Relaxed structures: Y8GaSe4S3

The amount of I in Y8GaSe4S3 was varied, by putting it in place of one Se atom (site 2 of 2) in cells of 64 and 16 atoms. In each cell the atoms and the lattice relaxed.

Y8GaSe4S3 (R-3m), relaxed in PBEsol:
{"group": "R-3m", "cell": {"a": 7.913, "c": 19.732}, "sites": [["Ga", "3a", 0, 0, 0], ["S", "9e", 0, 0.5, 0], ["Se", "3b", 0, 0, 0.5], ["Se", "9d", 0, 0.5, 0.5], ["Y", "6c", 0, 0, 0.2573], ["Y", "18h", 0.0019, 0.501, 0.2552]]}

Y8GaSe4S3 (R-3m), relaxed in r2SCAN+D3(BJ):
{"group": "R-3m", "cell": {"a": 7.978, "c": 19.882}, "sites": [["Ga", "3a", 0, 0, 0], ["S", "9e", 0, 0.5, 0], ["Se", "3b", 0, 0, 0.5], ["Se", "9d", 0, 0.5, 0.5], ["Y", "6c", 0, 0, 0.2574], ["Y", "18h", 0.0007, 0.5004, 0.7443]]}

Y8GaSe4S3 (R-3m), relaxed in HSE06:
{"group": "R-3m", "cell": {"a": 7.996, "c": 19.945}, "sites": [["Ga", "3a", 0, 0, 0], ["S", "9e", 0, 0.5, 0], ["Se", "3b", 0, 0, 0.5], ["Se", "9d", 0, 0.5, 0.5], ["Y", "6c", 0, 0, 0.2578], ["Y", "18h", 0.0004, 0.5002, 0.7441]]}

Y8GaSe4S3 (R-3m), relaxed in HISS:
{"group": "R-3m", "cell": {"a": 7.996, "c": 19.931}, "sites": [["Ga", "3a", 0, 0, 0], ["S", "9e", 0, 0.5, 0], ["Se", "3b", 0, 0, 0.5], ["Se", "9d", 0, 0.5, 0.5], ["Y", "6c", 0, 0, 0.2576], ["Y", "18h", 0.0015, 0.5008, 0.7439]]}

I substituting for Se (site 2 of 2) in Y8GaSe4S3 (R-3m), 6.25% I, relaxed in r2SCAN:
{"group": "C2/m", "cell": {"a": 16.317, "b": 16.047, "c": 11.449, "beta": 91.2}, "sites": [["Ga", "4h", 0, 0.2501, 0.5], ["Ga", "4i", 0.2498, 0, 0.0007], ["I", "2b", 0, 0.5, 0], ["S", "2c", 0, 0, 0.5], ["S", "2d", 0, 0.5, 0.5], ["S", "4e", 0.25, 0.25, 0], ["S", "8j", 0.1249, 0.125, 0.7493], ["S", "8j", 0.126, 0.3751, 0.7493], ["Se", "2a", 0, 0, 0], ["Se", "4f", 0.25, 0.25, 0.5], ["Se", "4g", 0, 0.2516, 0], ["Se", "4i", 0.2491, 0, 0.5007], ["Se", "8j", 0.1242, 0.3758, 0.2484], ["Se", "8j", 0.1243, 0.1253, 0.2499], ["Y", "4i", 0.0084, 0, 0.7417], ["Y", "4i", 0.0087, 0.5, 0.7272], ["Y", "4i", 0.2443, 0, 0.7573], ["Y", "4i", 0.2449, 0.5, 0.7564], ["Y", "8j", 0.0063, 0.2508, 0.7432], ["Y", "8j", 0.1183, 0.376, 0.5046], ["Y", "8j", 0.1186, 0.1259, 0.5055], ["Y", "8j", 0.1303, 0.1248, 0.9935], ["Y", "8j", 0.1387, 0.3687, 0.9933], ["Y", "8j", 0.2427, 0.2492, 0.7598]]}

I substituting for Se (site 2 of 2) in Y8GaSe4S3 (R-3m), 6.25% I, relaxed in PBEsol:
{"group": "C2/m", "cell": {"a": 16.09, "b": 15.832, "c": 11.291, "beta": 91.28}, "sites": [["Ga", "4h", 0, 0.2501, 0.5], ["Ga", "4i", 0.2498, 0, 0.0007], ["I", "2b", 0, 0.5, 0], ["S", "2c", 0, 0, 0.5], ["S", "2d", 0, 0.5, 0.5], ["S", "4e", 0.25, 0.25, 0], ["S", "8j", 0.125, 0.125, 0.7497], ["S", "8j", 0.126, 0.375, 0.749], ["Se", "2a", 0, 0, 0], ["Se", "4f", 0.25, 0.25, 0.5], ["Se", "4g", 0, 0.2515, 0], ["Se", "4i", 0.2493, 0, 0.5008], ["Se", "8j", 0.124, 0.376, 0.248], ["Se", "8j", 0.1243, 0.1252, 0.25], ["Y", "4i", 0.0082, 0, 0.7418], ["Y", "4i", 0.009, 0.5, 0.7288], ["Y", "4i", 0.2442, 0, 0.755], ["Y", "4i", 0.2449, 0.5, 0.7538], ["Y", "8j", 0.0064, 0.2506, 0.7456], ["Y", "8j", 0.1197, 0.1245, 0.5058], ["Y", "8j", 0.1198, 0.3766, 0.5046], ["Y", "8j", 0.1291, 0.126, 0.9938], ["Y", "8j", 0.137, 0.3681, 0.9927], ["Y", "8j", 0.243, 0.2494, 0.7587]]}

I substituting for Se (site 2 of 2) in Y8GaSe4S3 (R-3m), 6.25% I, relaxed in r2SCAN+D3(BJ):
{"group": "C2/m", "cell": {"a": 16.226, "b": 15.955, "c": 11.385, "beta": 91.21}, "sites": [["Ga", "4h", 0, 0.2501, 0.5], ["Ga", "4i", 0.2498, 0, 0.0007], ["I", "2b", 0, 0.5, 0], ["S", "2c", 0, 0, 0.5], ["S", "2d", 0, 0.5, 0.5], ["S", "4e", 0.25, 0.25, 0], ["S", "8j", 0.1249, 0.125, 0.7494], ["S", "8j", 0.126, 0.3751, 0.7493], ["Se", "2a", 0, 0, 0], ["Se", "4f", 0.25, 0.25, 0.5], ["Se", "4g", 0, 0.2516, 0], ["Se", "4i", 0.2491, 0, 0.5006], ["Se", "8j", 0.1242, 0.3758, 0.2483], ["Se", "8j", 0.1243, 0.1252, 0.2499], ["Y", "4i", 0.0083, 0, 0.7418], ["Y", "4i", 0.0086, 0.5, 0.7277], ["Y", "4i", 0.2444, 0, 0.7568], ["Y", "4i", 0.2449, 0.5, 0.7559], ["Y", "8j", 0.0063, 0.2508, 0.7437], ["Y", "8j", 0.1186, 0.3762, 0.5046], ["Y", "8j", 0.1188, 0.1257, 0.5055], ["Y", "8j", 0.1301, 0.1251, 0.9935], ["Y", "8j", 0.1382, 0.3687, 0.9933], ["Y", "8j", 0.2429, 0.2493, 0.7596]]}

I substituting for Se (site 2 of 2) in Y8GaSe4S3 (R-3m), 6.25% I, relaxed in HSE06:
{"group": "C2/m", "cell": {"a": 16.27, "b": 15.993, "c": 11.415, "beta": 91.23}, "sites": [["Ga", "4h", 0, 0.2502, 0.5], ["Ga", "4i", 0.2498, 0, 0.0006], ["I", "2b", 0, 0.5, 0], ["S", "2c", 0, 0, 0.5], ["S", "2d", 0, 0.5, 0.5], ["S", "4e", 0.25, 0.25, 0], ["S", "8j", 0.1249, 0.1251, 0.7493], ["S", "8j", 0.1259, 0.3752, 0.7494], ["Se", "2a", 0, 0, 0], ["Se", "4f", 0.25, 0.25, 0.5], ["Se", "4g", 0, 0.2517, 0], ["Se", "4i", 0.2489, 0, 0.5005], ["Se", "8j", 0.1242, 0.3758, 0.2483], ["Se", "8j", 0.1242, 0.1252, 0.2499], ["Y", "4i", 0.0083, 0.5, 0.7265], ["Y", "4i", 0.0087, 0, 0.7416], ["Y", "4i", 0.2442, 0, 0.7567], ["Y", "4i", 0.2448, 0.5, 0.7561], ["Y", "8j", 0.0064, 0.2509, 0.7437], ["Y", "8j", 0.1182, 0.3769, 0.5044], ["Y", "8j", 0.1187, 0.1258, 0.5056], ["Y", "8j", 0.1302, 0.1252, 0.9933], ["Y", "8j", 0.1386, 0.3683, 0.9935], ["Y", "8j", 0.2429, 0.2491, 0.7606]]}

I substituting for Se (site 2 of 2) in Y8GaSe4S3 (R-3m), 25% I, relaxed in r2SCAN:
16
Lattice="4.0304 7.0139 -0.0071 -4.0304 7.0139 -0.0071 0 -4.6828 6.793" pbc="T T T"
Ga 0 0 0
S -2.015 3.507 -0.004
S 2.015 3.507 -0.004
S 0 7.014 -0.007
Y 0 9.19 1.441
Y -1.904 5.922 1.474
Y 1.904 5.922 1.474
Y 0 2.312 1.564
I 0 -2.341 3.396
Se -2.015 1.166 3.393
Se 2.015 1.166 3.393
Se 0 4.673 3.389
Y 0 7.033 5.214
Y 0 0.155 5.337
Y -1.904 3.423 5.304
Y 1.904 3.423 5.304

I substituting for Se (site 2 of 2) in Y8GaSe4S3 (R-3m), 25% I, relaxed in PBEsol:
16
Lattice="3.9808 6.8974 -0.0011 -3.9808 6.8974 -0.0011 0 -4.5992 6.6927" pbc="T T T"
Ga 0 0 0
S -1.99 3.449 -0.001
S 1.99 3.449 -0.001
S 0 6.897 -0.001
Y 0 9.064 1.439
Y -1.876 5.805 1.48
Y 1.876 5.805 1.48
Y 0 2.302 1.559
I 0 -2.3 3.346
Se -1.99 1.149 3.346
Se 1.99 1.149 3.346
Se 0 4.598 3.345
Y 0 6.893 5.132
Y -1.876 3.391 5.21
Y 1.876 3.391 5.21
Y 0 0.132 5.251

I substituting for Se (site 2 of 2) in Y8GaSe4S3 (R-3m), 25% I, relaxed in r2SCAN+D3(BJ):
16
Lattice="4.0087 6.9702 -0.0064 -4.0087 6.9702 -0.0064 0 -4.6528 6.7526" pbc="T T T"
Ga 0 0 0
S -2.004 3.485 -0.003
S 2.004 3.485 -0.003
S 0 6.97 -0.006
Y 0 9.141 1.439
Y -1.896 5.88 1.473
Y 1.896 5.88 1.473
Y 0 2.303 1.56
I 0 -2.326 3.376
Se -2.004 1.159 3.373
Se 2.004 1.159 3.373
Se 0 4.644 3.37
Y 0 6.984 5.18
Y 0 0.147 5.301
Y -1.896 3.407 5.267
Y 1.896 3.407 5.267

I substituting for Se (site 2 of 2) in Y8GaSe4S3 (R-3m), 25% I, relaxed in HSE06:
16
Lattice="4.0186 6.9881 -0.0042 -4.0186 6.9881 -0.0042 0 -4.6627 6.7782" pbc="T T T"
Ga 0 0 0
S -2.009 3.494 -0.002
S 2.009 3.494 -0.002
S 0 6.988 -0.004
Y 0 9.149 1.438
Y -1.89 5.901 1.474
Y 1.89 5.901 1.474
Y 0 2.308 1.563
I 0 -2.331 3.389
Se -2.009 1.163 3.387
Se 2.009 1.163 3.387
Se 0 4.657 3.385
Y 0 7.005 5.207
Y 0 0.165 5.332
Y -1.89 3.412 5.296
Y 1.89 3.412 5.296

I substituting for Se (site 2 of 2) in Y8GaSe4S3 (R-3m), 25% I, relaxed in HISS:
16
Lattice="4.0175 6.9892 -0.0045 -4.0175 6.9892 -0.0045 0 -4.6637 6.7737" pbc="T T T"
Ga 0 0 0
S -2.009 3.495 -0.002
S 2.009 3.495 -0.002
S 0 6.989 -0.004
Y 0 9.15 1.438
Y -1.896 5.905 1.468
Y 1.896 5.905 1.468
Y 0 2.301 1.559
I 0 -2.332 3.387
Se -2.009 1.163 3.385
Se 2.009 1.163 3.385
Se 0 4.657 3.382
Y 0 7.014 5.206
Y 0 0.165 5.327
Y -1.896 3.41 5.296
Y 1.896 3.41 5.296
